Relaxed structures: MgZnO2

The Zn and Mg atoms of MgZnO2 were arranged in different patterns on the sites that they share. All patterns used one cell of 16 atoms with 8 of these sites, and the atoms and the lattice relaxed.

MgZnO2 (P1), Cm order with 58% unlike pairs, relaxed in PBE (VASP):
16
Lattice="-3.3012 -0.0008 -5.2468 3.2664 0.0213 -5.2249 3.2647 -5.6985 0.0221" pbc="T T T"
O 3.246 -5.244 -8.862
O 1.585 -2.378 -8.821
Zn 3.24 -5.241 -6.839
Mg 1.613 -2.394 -6.828
O -0.02 -3.358 -6.256
O 1.632 -0.498 -6.256
O 3.244 -3.336 -6.201
O -1.672 -0.498 -6.223
Mg 3.284 -3.359 -4.21
Zn -0.044 -3.345 -4.232
Mg -1.632 -0.521 -4.232
Zn 1.608 -0.485 -4.233
O 3.235 -5.237 -3.575
O 1.631 -2.405 -3.637
Mg 3.262 -5.253 -1.581
Zn 1.625 -2.402 -1.615

MgZnO2 (Cm), Cm order with 54% unlike pairs, relaxed in PBE (VASP):
{"group": "Cm", "cell": {"a": 10.461, "b": 6.584, "c": 7.731, "beta": 132.47}, "sites": [["Mg", "2a", 0.3097, 0.5, 0.9219], ["Mg", "2a", 0.3908, 0, 0.5916], ["Mg", "4b", 0.0575, 0.2499, 0.4228], ["O", "2a", 0.1135, 0, 0.9218], ["O", "2a", 0.1177, 0.5, 0.92], ["O", "2a", 0.1944, 0.5, 0.588], ["O", "2a", 0.1977, 0, 0.585], ["O", "4b", 0.3675, 0.2477, 0.4249], ["O", "4b", 0.4484, 0.2513, 0.0905], ["Zn", "2a", 0.3065, 0, 0.9203], ["Zn", "2a", 0.3864, 0.5, 0.5859], ["Zn", "4b", 0.1411, 0.2533, 0.0907]]}
